Relaxed structures: TaS2

In TaS2, one Ta atom in 8 was replaced by Nb, In or Sb. All runs used one cell of 24 atoms, in which the atoms and the lattice relaxed.

Nb substituting for Ta in TaS2 (R-3m), 1 in 8, relaxed in r2SCAN+D3(BJ) (our DFT code):
{"group": "R3m", "cell": {"a": 6.727, "c": 36.007}, "sites": [["Nb", "3a", 0, 0, 0.4176], ["S", "3a", 0, 0, 0.1263], ["S", "3a", 0, 0, 0.2913], ["S", "3a", 0, 0, 0.7088], ["S", "3a", 0, 0, 0.8737], ["S", "9b", 0.0024, 0.5012, 0.7086], ["S", "9b", "1/6", 0.3333, 0.6246], ["S", "9b", 0.1667, 0.3334, 0.207], ["S", "9b", 0.1678, 0.3357, 0.4598], ["Ta", "3a", 0, 0, 0.5824], ["Ta", "9b", 0.0001, 0.5001, 0.5824], ["Ta", "9b", 0.1667, 0.3333, 0.7509]]}

Nb substituting for Ta in TaS2 (R-3m), 1 in 8, relaxed in rVV10 (our DFT code):
{"group": "R3m", "cell": {"a": 6.812, "c": 36.182}, "sites": [["Nb", "3a", 0, 0, 0.4176], ["S", "3a", 0, 0, 0.1268], ["S", "3a", 0, 0, 0.2917], ["S", "3a", 0, 0, 0.7083], ["S", "3a", 0, 0, 0.8732], ["S", "9b", 0, 0.5, 0.2917], ["S", "9b", 0.0022, 0.5011, 0.7082], ["S", "9b", 0.1667, 0.3333, 0.2065], ["S", "9b", 0.1677, 0.3355, 0.4603], ["Ta", "3a", 0, 0, 0.5824], ["Ta", "9b", 0.0001, 0.5001, 0.5824], ["Ta", "9b", 0.1667, 0.3333, 0.7509]]}

Nb substituting for Ta in TaS2 (R-3m), 1 in 8, relaxed in BEEF-vdW (VASP):
{"group": "R3m", "cell": {"a": 6.765, "c": 38.638}, "sites": [["Nb", "3a", 0, 0, 0.0827], ["S", "3a", 0, 0, 0.2109], ["S", "3a", 0, 0, 0.3763], ["S", "3a", 0, 0, 0.6237], ["S", "3a", 0, 0, 0.7891], ["S", "9b", 0, 0.5, 0.6237], ["S", "9b", 0.0021, 0.501, 0.3762], ["S", "9b", "1/6", "1/3", 0.5442], ["S", "9b", 0.1677, 0.3354, 0.1225], ["Ta", "3a", 0, 0, 0.9173], ["Ta", "9b", 0.1667, 0.3333, 0.416], ["Ta", "9b", 0.1667, 0.3334, 0.2507]]}

Nb substituting for Ta in TaS2 (R-3m), 1 in 8, relaxed in HSE06+D3(BJ) (our DFT code):
{"group": "R3m", "cell": {"a": 6.609, "c": 34.72}, "sites": [["Nb", "3a", 0, 0, 0.4178], ["S", "3a", 0, 0, 0.1285], ["S", "3a", 0, 0, 0.293], ["S", "3a", 0, 0, 0.707], ["S", "3a", 0, 0, 0.8715], ["S", "9b", 0.0014, 0.5007, 0.7069], ["S", "9b", 0.1667, 0.3334, 0.6264], ["S", "9b", 0.1667, 0.3334, 0.2048], ["S", "9b", 0.1674, 0.3347, 0.4619], ["Ta", "3a", 0, 0, 0.5822], ["Ta", "9b", 0.0001, 0.5001, 0.5822], ["Ta", "9b", 0.1667, 0.3333, 0.7511]]}

In substituting for Ta in TaS2 (R-3m), 1 in 8, relaxed in r2SCAN+D3(BJ) (our DFT code):
{"group": "R3m", "cell": {"a": 6.855, "c": 35.701}, "sites": [["In", "3a", 0, 0, 0.0831], ["S", "3a", 0, 0, 0.209], ["S", "3a", 0, 0, 0.3742], ["S", "3a", 0, 0, 0.6258], ["S", "3a", 0, 0, 0.7906], ["S", "9b", 0.0132, 0.5066, 0.3737], ["S", "9b", 0.1669, 0.3337, 0.9592], ["S", "9b", 0.1669, 0.3338, 0.5425], ["S", "9b", 0.1742, 0.3484, 0.1248], ["Ta", "3a", 0, 0, 0.9177], ["Ta", "9b", 0, 0.5, 0.9174], ["Ta", "9b", 0.1668, 0.3335, 0.4157]]}

In substituting for Ta in TaS2 (R-3m), 1 in 8, relaxed in rVV10 (our DFT code):
{"group": "R3m", "cell": {"a": 6.953, "c": 35.767}, "sites": [["In", "3a", 0, 0, 0.5834], ["S", "3a", 0, 0, 0.1263], ["S", "3a", 0, 0, 0.291], ["S", "3a", 0, 0, 0.7085], ["S", "3a", 0, 0, 0.8736], ["S", "9b", 0.0139, 0.507, 0.8732], ["S", "9b", 0.1669, 0.3337, 0.4598], ["S", "9b", 0.1669, 0.3338, 0.0421], ["S", "9b", 0.1751, 0.3502, 0.6252], ["Ta", "3a", 0, 0, 0.4178], ["Ta", "9b", 0.0001, 0.5001, 0.4175], ["Ta", "9b", 0.1669, 0.3338, 0.9155]]}

In substituting for Ta in TaS2 (R-3m), 1 in 8, relaxed in BEEF-vdW (VASP):
{"group": "R3m", "cell": {"a": 6.908, "c": 38.32}, "sites": [["In", "3a", 0, 0, 0.5831], ["S", "3a", 0, 0, 0.1231], ["S", "3a", 0, 0, 0.2884], ["S", "3a", 0, 0, 0.7112], ["S", "3a", 0, 0, 0.877], ["S", "9b", 0.0148, 0.5074, 0.8764], ["S", "9b", 0.1668, 0.3335, 0.4565], ["S", "9b", 0.1668, 0.3336, 0.0446], ["S", "9b", 0.1747, 0.3493, 0.6225], ["Ta", "3a", 0, 0, 0.4173], ["Ta", "9b", 0, 0.5, 0.4172], ["Ta", "9b", 0.1667, 0.3335, 0.916]]}

In substituting for Ta in TaS2 (R-3m), 1 in 8, relaxed in HSE06+D3(BJ) (our DFT code):
{"group": "R3m", "cell": {"a": 6.738, "c": 34.445}, "sites": [["In", "3a", 0, 0, 0.917], ["S", "3a", 0, 0, 0.2078], ["S", "3a", 0, 0, 0.3721], ["S", "3a", 0, 0, 0.6278], ["S", "3a", 0, 0, 0.7929], ["S", "9b", 0.0005, 0.5003, 0.3719], ["S", "9b", 0.0006, 0.5003, 0.7926], ["S", "9b", 0.0147, 0.5074, 0.2067], ["S", "9b", 0.173, 0.346, 0.9618], ["Ta", "3a", 0, 0, 0.082], ["Ta", "9b", 0.0002, 0.5001, 0.9179], ["Ta", "9b", 0.1668, 0.3335, 0.4158]]}

Sb substituting for Ta in TaS2 (R-3m), 1 in 8, relaxed in r2SCAN+D3(BJ) (our DFT code):
{"group": "R3m", "cell": {"a": 6.907, "c": 35.475}, "sites": [["S", "3a", 0, 0, 0.1257], ["S", "3a", 0, 0, 0.2909], ["S", "3a", 0, 0, 0.7095], ["S", "3a", 0, 0, 0.8742], ["S", "9b", 0.0001, 0.5, 0.2908], ["S", "9b", 0.0001, 0.5, 0.8742], ["S", "9b", 0.0167, 0.5083, 0.7089], ["S", "9b", 0.1746, 0.3491, 0.4595], ["Sb", "3a", 0, 0, 0.4171], ["Ta", "3a", 0, 0, 0.5824], ["Ta", "9b", 0.0003, 0.5001, 0.4177], ["Ta", "9b", 0.1668, 0.3335, 0.9159]]}

Sb substituting for Ta in TaS2 (R-3m), 1 in 8, relaxed in rVV10 (our DFT code):
{"group": "R3m", "cell": {"a": 7.007, "c": 35.568}, "sites": [["S", "3a", 0, 0, 0.1262], ["S", "3a", 0, 0, 0.2914], ["S", "3a", 0, 0, 0.7091], ["S", "3a", 0, 0, 0.8737], ["S", "9b", 0.0001, 0.5001, 0.8737], ["S", "9b", 0.0002, 0.5001, 0.2911], ["S", "9b", 0.0196, 0.5098, 0.7082], ["S", "9b", 0.1757, 0.3515, 0.4602], ["Sb", "3a", 0, 0, 0.4169], ["Ta", "3a", 0, 0, 0.5823], ["Ta", "9b", 0.0005, 0.5002, 0.4178], ["Ta", "9b", 0.1669, 0.3337, 0.9158]]}

Sb substituting for Ta in TaS2 (R-3m), 1 in 8, relaxed in BEEF-vdW (VASP):
{"group": "R3m", "cell": {"a": 6.959, "c": 38.092}, "sites": [["S", "3a", 0, 0, 0.2116], ["S", "3a", 0, 0, 0.377], ["S", "3a", 0, 0, 0.6228], ["S", "3a", 0, 0, 0.7887], ["S", "9b", 0.0001, 0.5, 0.3769], ["S", "9b", 0.0001, 0.5, 0.7887], ["S", "9b", 0.0181, 0.5091, 0.2109], ["S", "9b", 0.1754, 0.3508, 0.9567], ["Sb", "3a", 0, 0, 0.9169], ["Ta", "3a", 0, 0, 0.0827], ["Ta", "9b", 0.0002, 0.5001, 0.9173], ["Ta", "9b", 0.1667, 0.3335, 0.4162]]}

Sb substituting for Ta in TaS2 (R-3m), 1 in 8, relaxed in HSE06+D3(BJ) (our DFT code):
{"group": "R3m", "cell": {"a": 6.794, "c": 34.178}, "sites": [["S", "3a", 0, 0, 0.128], ["S", "3a", 0, 0, 0.2922], ["S", "3a", 0, 0, 0.7071], ["S", "3a", 0, 0, 0.8722], ["S", "9b", 0.0153, 0.5077, 0.8718], ["S", "9b", 0.1667, 0.3334, 0.0408], ["S", "9b", 0.1667, 0.3334, 0.4614], ["S", "9b", 0.1745, 0.3491, 0.6261], ["Sb", "3a", 0, 0, 0.5828], ["Ta", "3a", 0, 0, 0.4178], ["Ta", "9b", 0.0006, 0.5003, 0.4177], ["Ta", "9b", 0.1668, 0.3337, 0.9155]]}
